Relaxed structures: SrZnO2

In SrZnO2, every Zn atom was replaced by Mg, Ni or Cu. Each began in the structure of SrZnO2, and the atoms and the lattice relaxed within its symmetry.

SrZnO2 (Cmcm), relaxed in r2SCAN:
{"group": "Cmcm", "cell": {"a": 3.346, "b": 11.393, "c": 5.782}, "sites": [["O", "4a", 0, 0, 0], ["O", "4c", 0, 0.2911, 0.25], ["Sr", "4c", 0, 0.3799, 0.75], ["Zn", "4c", 0, 0.1171, 0.75]]}

SrMgO2 (Cmcm), relaxed in PBEsol:
{"group": "Cmcm", "cell": {"a": 3.338, "b": 11.4, "c": 5.798}, "sites": [["Mg", "4c", 0, 0.1154, 0.75], ["O", "4a", 0, 0, 0], ["O", "4c", 0, 0.2904, 0.25], ["Sr", "4c", 0, 0.3794, 0.75]]}

SrNiO2 (Cmcm), spin-polarized, unstable to distortion according to a learned potential, relaxed in r2SCAN:
{"group": "Cmcm", "cell": {"a": 3.305, "b": 11.498, "c": 5.642}, "sites": [["Ni", "4c", 0, 0.1131, 0.75], ["O", "4a", 0, 0, 0], ["O", "4c", 0, 0.2941, 0.25], ["Sr", "4c", 0, 0.3721, 0.75]]}

SrNiO2 (Cmcm), spin-polarized, unstable to distortion according to a learned potential, relaxed in PBEsol:
{"group": "Cmcm", "cell": {"a": 3.318, "b": 11.295, "c": 5.531}, "sites": [["Ni", "4c", 0, 0.1161, 0.75], ["O", "4a", 0, 0, 0], ["O", "4c", 0, 0.2974, 0.25], ["Sr", "4c", 0, 0.3749, 0.75]]}

SrCuO2 (Cmcm), spin-polarized, relaxed in r2SCAN:
{"group": "Cmcm", "cell": {"a": 3.392, "b": 11.298, "c": 5.629}, "sites": [["Cu", "4c", 0, 0.1205, 0.75], ["O", "4a", 0, 0, 0], ["O", "4c", 0, 0.2974, 0.25], ["Sr", "4c", 0, 0.3808, 0.75]]}

SrCuO2 (Cmcm), spin-polarized, relaxed in PBEsol (doubtful):
{"group": "Cmcm", "cell": {"a": 3.368, "b": 11.275, "c": 5.529}, "sites": [["Cu", "4c", 0, 0.1211, 0.75], ["O", "4a", 0, 0, 0], ["O", "4c", 0, 0.2961, 0.25], ["Sr", "4c", 0, 0.38, 0.75]]}

SrNiO2 (Cmcm), held on the lattice of SrZnO2, spin-polarized, relaxed in r2SCAN:
{"group": "Cmcm", "cell": {"a": 3.346, "b": 11.393, "c": 5.782}, "sites": [["Ni", "4c", 0, 0.1125, 0.75], ["O", "4a", 0, 0, 0], ["O", "4c", 0, 0.2948, 0.25], ["Sr", "4c", 0, 0.3725, 0.75]]}

SrNiO2 (Cmcm), held on the lattice of SrZnO2, spin-polarized, relaxed in PBEsol:
{"group": "Cmcm", "cell": {"a": 3.327, "b": 11.329, "c": 5.757}, "sites": [["Ni", "4c", 0, 0.1141, 0.75], ["O", "4a", 0, 0, 0], ["O", "4c", 0, 0.298, 0.25], ["Sr", "4c", 0, 0.3754, 0.75]]}
